Relaxed structures: InGa4AlSb6

One point defect at a time was put into InGa4AlSb6: Ga vacancy (site 1 of 4); Sb vacancy (site 1 of 6). The perfect cell has 36 atoms. Its lattice was held, and the atoms relaxed.

A neutral Ga vacancy (site 1 of 4) in InGa4AlSb6 (P3m1), 36-atom cell, spin-polarized, relaxed in r2SCAN (VASP):
{"group": "P31m", "cell": {"a": 7.611, "c": 21.523}, "sites": [["Al", "3c", 0, 0.666, 0.3277], ["Ga", "1a", 0, 0, 0.4938], ["Ga", "2b", "1/3", "2/3", 0.0065], ["Ga", "2b", "1/3", "2/3", 0.4939], ["Ga", "3c", 0, 0.3322, 0.1604], ["Ga", "3c", 0, 0.6759, 0.8451], ["In", "3c", 0, 0.3343, 0.6673], ["Sb", "1a", 0, 0, 0.3691], ["Sb", "1a", 0, 0, 0.8951], ["Sb", "2b", "1/3", "2/3", 0.3695], ["Sb", "2b", "1/3", "2/3", 0.8814], ["Sb", "3c", 0, 0.3098, 0.037], ["Sb", "3c", 0, 0.3336, 0.535], ["Sb", "3c", 0, 0.667, 0.2028], ["Sb", "3c", 0, 0.6687, 0.7202]]}

A neutral Sb vacancy (site 1 of 6) in InGa4AlSb6 (P3m1), 36-atom cell, spin-polarized, relaxed in r2SCAN (VASP):
35
Lattice="0 -7.6113 0 -6.5916 3.8057 0 0 0 -21.5227" pbc="T T T"
Ga -6.562 -3.317 -21.433
Ga -3.966 -0.203 -21.433
Sb -1.986 -3.673 -19.261
Sb -6.485 -3.738 -18.869
Sb -4.291 0.074 -18.869
Ga -4.161 -4.929 -18.202
Ga -2.083 -1.274 -18.075
Ga -6.548 -1.152 -18.075
Sb -4.331 -5.027 -15.512
Sb -2.152 -1.258 -15.418
Sb -6.569 -1.219 -15.418
In -2.182 -6.317 -14.336
In -4.374 -2.521 -14.336
In -6.522 1.319 -14.321
Sb -4.454 -2.554 -11.496
Sb -0.047 -2.553 -11.473
Sb -2.251 1.241 -11.496
Ga -2.272 -3.838 -10.618
Ga -4.449 -0.022 -10.603
Ga -0.056 -0.02 -10.603
Sb -2.358 -3.888 -7.935
Sb -4.503 -0.06 -7.923
Sb -0.115 -0.048 -7.923
Al -0.136 -5.104 -7.072
Al -2.3 -1.356 -7.072
Al -4.563 2.45 -6.966
Sb -0.22 -5.117 -4.393
Sb -2.354 -1.422 -4.393
Sb -4.71 2.365 -4.24
Ga -4.618 -2.623 -3.656
Ga -2.393 1.133 -3.656
Ga -0.359 -2.734 -3.051
Sb -2.172 -6.241 -1.014
Sb -4.302 -2.55 -1.014
Ga -1.675 -3.494 -0.606

A neutral Sb vacancy (site 1 of 6) in InGa4AlSb6 (P3m1), 36-atom cell, spin-polarized, relaxed in PBE (VASP):
35
Lattice="0 -7.7076 0 -6.675 3.8538 0 0 0 -21.7966" pbc="T T T"
Ga -6.657 -3.314 -21.684
Ga -3.983 -0.238 -21.684
Sb -2.028 -3.729 -19.496
Sb -6.578 -3.788 -19.088
Sb -4.354 0.067 -19.088
Ga -4.221 -4.995 -18.424
Ga -2.12 -1.305 -18.294
Ga -6.649 -1.168 -18.294
Sb -4.395 -5.096 -15.697
Sb -2.184 -1.277 -15.6
Sb -6.657 -1.237 -15.6
In -2.217 -6.399 -14.516
In -4.434 -2.558 -14.516
In -6.611 1.332 -14.495
Sb -4.511 -2.587 -11.64
Sb -0.049 -2.587 -11.616
Sb -2.28 1.256 -11.64
Ga -2.301 -3.887 -10.755
Ga -4.506 -0.023 -10.741
Ga -0.057 -0.021 -10.741
Sb -2.383 -3.934 -8.034
Sb -4.561 -0.058 -8.022
Sb -0.116 -0.051 -8.022
Al -0.137 -5.171 -7.173
Al -2.331 -1.371 -7.173
Al -4.615 2.484 -7.07
Sb -0.217 -5.19 -4.47
Sb -2.388 -1.43 -4.47
Sb -4.754 2.404 -4.323
Ga -4.673 -2.653 -3.71
Ga -2.418 1.15 -3.71
Ga -0.344 -2.757 -3.166
Sb -2.218 -6.301 -1.027
Sb -4.35 -2.608 -1.027
Ga -1.648 -3.51 -0.603
